Relaxed structures: Pd

A uniaxial stress strained pure Pd along [111]. Positive strain is tensile. The atoms and the rest of the lattice relaxed, so that the only stress is the imposed one.

Pd (Fm-3m), -0.5% uniaxial strain along [111], relaxed in PBEsol (GPAW):
{"group": "R-3m", "cell": {"a": 2.746, "c": 6.682}, "sites": [["Pd", "3a", 0, 0, 0]]}

Pd (Fm-3m), +0.5% uniaxial strain along [111], relaxed in PBEsol (GPAW):
{"group": "R-3m", "cell": {"a": 2.737, "c": 6.749}, "sites": [["Pd", "3a", 0, 0, 0]]}

Pd (Fm-3m), +1% uniaxial strain along [111], relaxed in PBEsol (GPAW):
{"group": "R-3m", "cell": {"a": 2.733, "c": 6.782}, "sites": [["Pd", "3a", 0, 0, 0]]}

Pd (Fm-3m), +1% uniaxial strain along [111], other dimensions held, relaxed in PBEsol (GPAW):
{"group": "R-3m", "cell": {"a": 2.741, "c": 6.782}, "sites": [["Pd", "3a", 0, 0, 0]]}
